Relaxed structures: In3Ga3AsSb5

One point defect at a time was put into In3Ga3AsSb5: In-on-Ga antisite (site 3 of 3); In vacancy (site 1 of 3); In vacancy (site 3 of 3). The perfect cell has 36 atoms. Its lattice was held, and the atoms relaxed.

In3Ga3AsSb5 (P3m1), relaxed in r2SCAN (VASP):
{"group": "P3m1", "cell": {"a": 4.443, "c": 21.807}, "sites": [["As", "1a", 0, 0, 0.1262], ["Ga", "1b", "1/3", "2/3", 0.1561], ["Ga", "1b", "1/3", "2/3", 0.674], ["Ga", "1c", "2/3", "1/3", 0.8347], ["In", "1a", 0, 0, 0.0051], ["In", "1a", 0, 0, 0.5054], ["In", "1c", "2/3", "1/3", 0.327], ["Sb", "1a", 0, 0, 0.635], ["Sb", "1b", "1/3", "2/3", 0.2783], ["Sb", "1b", "1/3", "2/3", 0.7958], ["Sb", "1c", "2/3", "1/3", 0.4563], ["Sb", "1c", "2/3", "1/3", 0.956]]}

In3Ga3AsSb5 (P3m1), relaxed in PBEsol (VASP):
{"group": "P3m1", "cell": {"a": 4.423, "c": 21.69}, "sites": [["As", "1a", 0, 0, 0.8734], ["Ga", "1b", "1/3", "2/3", 0.1657], ["Ga", "1c", "2/3", "1/3", 0.3264], ["Ga", "1c", "2/3", "1/3", 0.844], ["In", "1a", 0, 0, 0.4943], ["In", "1a", 0, 0, 0.9948], ["In", "1b", "1/3", "2/3", 0.6727], ["Sb", "1a", 0, 0, 0.3648], ["Sb", "1b", "1/3", "2/3", 0.0441], ["Sb", "1b", "1/3", "2/3", 0.5436], ["Sb", "1c", "2/3", "1/3", 0.2044], ["Sb", "1c", "2/3", "1/3", 0.7216]]}

In3Ga3AsSb5 (P3m1), relaxed in GAM (VASP):
{"group": "P3m1", "cell": {"a": 4.582, "c": 22.424}, "sites": [["As", "1a", 0, 0, 0.8742], ["Ga", "1b", "1/3", "2/3", 0.1656], ["Ga", "1c", "2/3", "1/3", 0.3267], ["Ga", "1c", "2/3", "1/3", 0.8426], ["In", "1a", 0, 0, 0.4952], ["In", "1a", 0, 0, 0.9952], ["In", "1b", "1/3", "2/3", 0.6728], ["Sb", "1a", 0, 0, 0.3655], ["Sb", "1b", "1/3", "2/3", 0.0438], ["Sb", "1b", "1/3", "2/3", 0.5433], ["Sb", "1c", "2/3", "1/3", 0.2048], ["Sb", "1c", "2/3", "1/3", 0.7203]]}

A neutral In-on-Ga antisite (site 3 of 3) in In3Ga3AsSb5 (P3m1), 36-atom cell, relaxed in r2SCAN (VASP):
{"group": "P31m", "cell": {"a": 7.695, "c": 21.807}, "sites": [["As", "3c", 0, 0.3493, 0.1244], ["Ga", "1a", 0, 0, 0.6738], ["Ga", "2b", "1/3", "2/3", 0.1555], ["Ga", "2b", "1/3", "2/3", 0.674], ["Ga", "3c", 0, 0.6676, 0.8339], ["In", "1a", 0, 0, 0.1558], ["In", "3c", 0, 0.3323, 0.5062], ["In", "3c", 0, 0.3366, 0.0037], ["In", "3c", 0, 0.6627, 0.3285], ["Sb", "1a", 0, 0, 0.2847], ["Sb", "1a", 0, 0, 0.795], ["Sb", "2b", "1/3", "2/3", 0.278], ["Sb", "2b", "1/3", "2/3", 0.7957], ["Sb", "3c", 0, 0.3332, 0.6354], ["Sb", "3c", 0, 0.6652, 0.4575], ["Sb", "3c", 0, 0.6691, 0.955]]}

A neutral In-on-Ga antisite (site 3 of 3) in In3Ga3AsSb5 (P3m1), 36-atom cell, relaxed in PBEsol (VASP):
{"group": "P31m", "cell": {"a": 7.661, "c": 21.69}, "sites": [["As", "3c", 0, 0.3489, 0.8753], ["Ga", "1a", 0, 0, 0.3263], ["Ga", "2b", "1/3", "2/3", 0.3262], ["Ga", "2b", "1/3", "2/3", 0.8447], ["Ga", "3c", 0, 0.6673, 0.1665], ["In", "1a", 0, 0, 0.8443], ["In", "3c", 0, 0.3321, 0.4935], ["In", "3c", 0, 0.3365, 0.9963], ["In", "3c", 0, 0.6625, 0.6713], ["Sb", "1a", 0, 0, 0.2049], ["Sb", "1a", 0, 0, 0.7153], ["Sb", "2b", "1/3", "2/3", 0.2044], ["Sb", "2b", "1/3", "2/3", 0.722], ["Sb", "3c", 0, 0.3331, 0.3643], ["Sb", "3c", 0, 0.6651, 0.5425], ["Sb", "3c", 0, 0.669, 0.0451]]}

A neutral In-on-Ga antisite (site 3 of 3) in In3Ga3AsSb5 (P3m1), 36-atom cell, relaxed in GAM (VASP):
{"group": "P31m", "cell": {"a": 7.936, "c": 22.424}, "sites": [["As", "3c", 0, 0.3482, 0.8761], ["Ga", "1a", 0, 0, 0.3265], ["Ga", "2b", "1/3", "2/3", 0.3264], ["Ga", "2b", "1/3", "2/3", 0.8433], ["Ga", "3c", 0, 0.6674, 0.166], ["In", "1a", 0, 0, 0.8427], ["In", "3c", 0, 0.3325, 0.4947], ["In", "3c", 0, 0.3364, 0.9968], ["In", "3c", 0, 0.6632, 0.6715], ["Sb", "1a", 0, 0, 0.2051], ["Sb", "1a", 0, 0, 0.7142], ["Sb", "2b", "1/3", "2/3", 0.2047], ["Sb", "2b", "1/3", "2/3", 0.7206], ["Sb", "3c", 0, 0.3331, 0.3653], ["Sb", "3c", 0, 0.6653, 0.5422], ["Sb", "3c", 0, 0.6686, 0.0446]]}

A neutral In vacancy (site 1 of 3) in In3Ga3AsSb5 (P3m1), 36-atom cell, spin-polarized, relaxed in r2SCAN (VASP):
{"group": "P31m", "cell": {"a": 7.695, "c": 21.807}, "sites": [["As", "1a", 0, 0, 0.1175], ["As", "2b", "1/3", "2/3", 0.1219], ["Ga", "3c", 0, 0.3291, 0.8409], ["Ga", "3c", 0, 0.6642, 0.6772], ["Ga", "3c", 0, 0.6712, 0.1497], ["In", "1a", 0, 0, 0.5077], ["In", "2b", "1/3", "2/3", 0.5062], ["In", "2b", "1/3", "2/3", 0.9981], ["In", "3c", 0, 0.3331, 0.3251], ["Sb", "1a", 0, 0, 0.6385], ["Sb", "2b", "1/3", "2/3", 0.6364], ["Sb", "3c", 0, 0.273, 0.9624], ["Sb", "3c", 0, 0.3325, 0.4556], ["Sb", "3c", 0, 0.6641, 0.7998], ["Sb", "3c", 0, 0.6674, 0.2746]]}

A neutral In vacancy (site 1 of 3) in In3Ga3AsSb5 (P3m1), 36-atom cell, spin-polarized, relaxed in PBEsol (VASP):
{"group": "P31m", "cell": {"a": 7.661, "c": 21.69}, "sites": [["As", "1a", 0, 0, 0.8902], ["As", "2b", "1/3", "2/3", 0.8789], ["Ga", "3c", 0, 0.3285, 0.1568], ["Ga", "3c", 0, 0.6642, 0.3215], ["Ga", "3c", 0, 0.6736, 0.8528], ["In", "1a", 0, 0, 0.4919], ["In", "2b", "1/3", "2/3", 0.0035], ["In", "2b", "1/3", "2/3", 0.4935], ["In", "3c", 0, 0.3335, 0.6758], ["Sb", "1a", 0, 0, 0.3606], ["Sb", "2b", "1/3", "2/3", 0.3628], ["Sb", "3c", 0, 0.2616, 0.0346], ["Sb", "3c", 0, 0.3325, 0.5448], ["Sb", "3c", 0, 0.6634, 0.1982], ["Sb", "3c", 0, 0.6679, 0.7271]]}

A neutral In vacancy (site 1 of 3) in In3Ga3AsSb5 (P3m1), 36-atom cell, spin-polarized, relaxed in GAM (VASP):
{"group": "P31m", "cell": {"a": 7.936, "c": 22.424}, "sites": [["As", "1a", 0, 0, 0.8815], ["As", "2b", "1/3", "2/3", 0.8775], ["Ga", "3c", 0, 0.3303, 0.1606], ["Ga", "3c", 0, 0.665, 0.3241], ["Ga", "3c", 0, 0.6723, 0.8476], ["In", "1a", 0, 0, 0.4937], ["In", "2b", "1/3", "2/3", 0.0005], ["In", "2b", "1/3", "2/3", 0.4945], ["In", "3c", 0, 0.3331, 0.6743], ["Sb", "1a", 0, 0, 0.3633], ["Sb", "2b", "1/3", "2/3", 0.3645], ["Sb", "3c", 0, 0.2834, 0.0392], ["Sb", "3c", 0, 0.333, 0.5437], ["Sb", "3c", 0, 0.6654, 0.2018], ["Sb", "3c", 0, 0.6673, 0.7228]]}

A neutral In vacancy (site 3 of 3) in In3Ga3AsSb5 (P3m1), 36-atom cell, relaxed in r2SCAN (VASP):
{"group": "P31m", "cell": {"a": 7.695, "c": 21.807}, "sites": [["As", "3c", 0, 0.6634, 0.1306], ["Ga", "1a", 0, 0, 0.8356], ["Ga", "2b", "1/3", "2/3", 0.8342], ["Ga", "3c", 0, 0.3293, 0.1636], ["Ga", "3c", 0, 0.3326, 0.6715], ["In", "2b", "1/3", "2/3", 0.3198], ["In", "3c", 0, 0.6643, 0.0097], ["In", "3c", 0, 0.6822, 0.5004], ["Sb", "1a", 0, 0, 0.4373], ["Sb", "1a", 0, 0, 0.9583], ["Sb", "2b", "1/3", "2/3", 0.4532], ["Sb", "2b", "1/3", "2/3", 0.9563], ["Sb", "3c", 0, 0.2724, 0.2856], ["Sb", "3c", 0, 0.333, 0.7947], ["Sb", "3c", 0, 0.667, 0.6319]]}

A neutral In vacancy (site 3 of 3) in In3Ga3AsSb5 (P3m1), 36-atom cell, relaxed in PBEsol (VASP):
{"group": "P31m", "cell": {"a": 7.661, "c": 21.69}, "sites": [["As", "3c", 0, 0.6628, 0.8677], ["Ga", "1a", 0, 0, 0.1645], ["Ga", "2b", "1/3", "2/3", 0.1657], ["Ga", "3c", 0, 0.3284, 0.8347], ["Ga", "3c", 0, 0.3331, 0.3295], ["In", "2b", "1/3", "2/3", 0.6811], ["In", "3c", 0, 0.664, 0.9892], ["In", "3c", 0, 0.6853, 0.5012], ["Sb", "1a", 0, 0, 0.0411], ["Sb", "1a", 0, 0, 0.5682], ["Sb", "2b", "1/3", "2/3", 0.0432], ["Sb", "2b", "1/3", "2/3", 0.5475], ["Sb", "3c", 0, 0.2646, 0.7121], ["Sb", "3c", 0, 0.3333, 0.2057], ["Sb", "3c", 0, 0.6678, 0.3694]]}

A neutral In vacancy (site 3 of 3) in In3Ga3AsSb5 (P3m1), 36-atom cell, relaxed in GAM (VASP):
{"group": "P31m", "cell": {"a": 7.936, "c": 22.424}, "sites": [["As", "3c", 0, 0.6646, 0.8715], ["Ga", "1a", 0, 0, 0.1646], ["Ga", "2b", "1/3", "2/3", 0.1654], ["Ga", "3c", 0, 0.3295, 0.8371], ["Ga", "3c", 0, 0.3329, 0.3283], ["In", "2b", "1/3", "2/3", 0.6788], ["In", "3c", 0, 0.665, 0.9917], ["In", "3c", 0, 0.6798, 0.499], ["Sb", "1a", 0, 0, 0.042], ["Sb", "1a", 0, 0, 0.5587], ["Sb", "2b", "1/3", "2/3", 0.0433], ["Sb", "2b", "1/3", "2/3", 0.5456], ["Sb", "3c", 0, 0.2807, 0.7152], ["Sb", "3c", 0, 0.3333, 0.2051], ["Sb", "3c", 0, 0.6671, 0.3676]]}
